Relaxed structures: YScAgZn

Films of YScAgZn with (110) faces were cut to different thicknesses. Each has the bulk's composition, and bare surfaces. The in-plane lattice was held at the bulk's, and all atoms relaxed.

The (110) surface of YScAgZn (F-43m), 4.9 Å film, relaxed in r2SCAN (VASP):
8
Lattice="6.9936 0 0 0 4.9452 0 0 0 15.4441" pbc="T T F"
Y 3.482 2.473 6.155
Zn 1.43 0 6.649
Ag 5.575 0 6.671
Sc 0.004 2.473 6.962
Sc 3.501 0 8.482
Ag 2.078 2.473 8.773
Zn 4.927 2.473 8.795
Y 6.979 0 9.289

The (110) surface of YScAgZn (F-43m), 4.9 Å film, relaxed in PBEsol (VASP):
8
Lattice="6.9177 0 0 0 4.8915 0 0 0 15.4441" pbc="T T F"
Y 3.45 2.446 6.177
Zn 1.423 0 6.679
Ag 5.501 0 6.699
Sc 0.001 2.446 6.94
Sc 3.46 0 8.504
Ag 2.043 2.446 8.745
Zn 4.882 2.446 8.765
Y 6.909 0 9.267

The (110) surface of YScAgZn (F-43m), 7.3 Å film, relaxed in r2SCAN (VASP):
12
Lattice="6.9936 0 0 0 4.9452 0 0 0 17.8882" pbc="T T F"
Y 3.432 2.473 6.336
Zn 1.661 0 6.462
Sc 0.009 2.473 6.637
Ag 5.263 0 6.681
Y 0.084 0 8.944
Sc 3.518 0 8.944
Ag 2.004 2.473 8.944
Zn 5.134 2.473 8.944
Ag 5.263 0 11.208
Sc 0.009 2.473 11.252
Zn 1.661 0 11.426
Y 3.432 2.473 11.552

The (110) surface of YScAgZn (F-43m), 7.3 Å film, relaxed in PBEsol (VASP):
12
Lattice="6.9177 0 0 0 4.8915 0 0 0 17.8882" pbc="T T F"
Y 3.415 2.446 6.361
Zn 1.66 0 6.527
Ag 5.197 0 6.709
Sc 0.001 2.446 6.676
Y 0.065 0 8.944
Sc 3.469 0 8.944
Ag 1.984 2.446 8.944
Zn 5.065 2.446 8.944
Ag 5.197 0 11.18
Sc 0.001 2.446 11.212
Zn 1.66 0 11.361
Y 3.415 2.446 11.527

The (110) surface of YScAgZn (F-43m), 9.8 Å film, relaxed in r2SCAN (VASP):
16
Lattice="6.9936 0 0 0 4.9452 0 0 0 20.3323" pbc="T T F"
Y 3.501 2.473 6.269
Sc 6.992 2.473 6.517
Zn 1.625 0 6.592
Ag 5.357 0 6.684
Ag 1.839 2.473 8.686
Zn 5.174 2.473 8.712
Sc 3.483 0 8.843
Y 0.004 0 9.096
Y 3.501 2.473 11.236
Sc 6.98 2.473 11.489
Zn 1.677 0 11.62
Ag 5.336 0 11.646
Ag 1.86 2.473 13.648
Zn 5.122 2.473 13.74
Sc 3.495 0 13.815
Y 0.004 0 14.063

The (110) surface of YScAgZn (F-43m), 9.8 Å film, relaxed in PBEsol (VASP):
16
Lattice="6.9177 0 0 0 4.8915 0 0 0 20.3323" pbc="T T F"
Y 3.462 2.446 6.312
Zn 1.613 0 6.64
Sc 6.913 2.446 6.553
Ag 5.286 0 6.739
Ag 1.817 2.446 8.701
Zn 5.124 2.446 8.731
Sc 3.447 0 8.881
Y 0.008 0 9.108
Y 3.467 2.446 11.224
Sc 6.906 2.446 11.451
Zn 1.665 0 11.601
Ag 5.276 0 11.632
Ag 1.828 2.446 13.593
Zn 5.072 2.446 13.692
Sc 3.455 0 13.78
Y 0.003 0 14.021
